Ti2V3Mo3 (Pmm2)

Ti2V3Mo3 was modelled from Ta2W3Mo3 (Pmm2; itself made from W by substitution) by replacing W by V, then replacing Ta by Ti.

How was it computed?
The geometry is from PBE (VASP, 500 eV cutoff) under symmetry constraints. Values from the machine-learned potential PET-OMat-S follow a separate relaxation.

Computing times, on virtual CPUs of a shared server
Method | k-points | One run
PBE (VASP) | 11×8×4 | 3.4 min on 4 CPUs
r2SCAN (VASP) | 11×8×4 | 4.4 min on 6 CPUs
PET-OMat-S | n/a | under 1 s on 1 CPU
One run is the wall time to compute the 8-atom cell from scratch, at fixed geometry with those k-points, plus any analysis of its bands, orbitals and charges, which differs between methods.

The density of states is a broadened average over interpolated bands, and can be 20% or more from the value at the Fermi level itself.

What does the calculation predict?
Property | Method and value
Formation energy (eV/atom) | PBE gives −0.056, PET-OMat-S gives −0.050
Volume per atom (Å³) | PBE gives 15.10, PET-OMat-S gives 15.07
Bulk modulus (GPa) | PET-OMat-S gives 175
Density of states at E_F (states/eV per atom) | PBE gives 1.23

It has no band gap in PBE, and the states at the Fermi level are mainly V d and Ti d.

What is known of its stability?
At 0 K, PET-OMat-S finds no imaginary vibration in a supercell of 64 atoms.

Where are the atoms?
The crystal is orthorhombic, Pmm2 (No. 25), with a = 3.100 Å, b = 4.494 Å, c = 8.672 Å. Its sites are Mo 1c (1/2, 0, 0.751), 1c (1/2, 0, 0.249), 1b (0, 1/2, 0.241); Ti 1b (0, 1/2, 0.759), 1d (1/2, 1/2, 0.488); V 1a (0, 0, 0.995), 1d (1/2, 1/2, 0.011), 1a (0, 0, 0.506).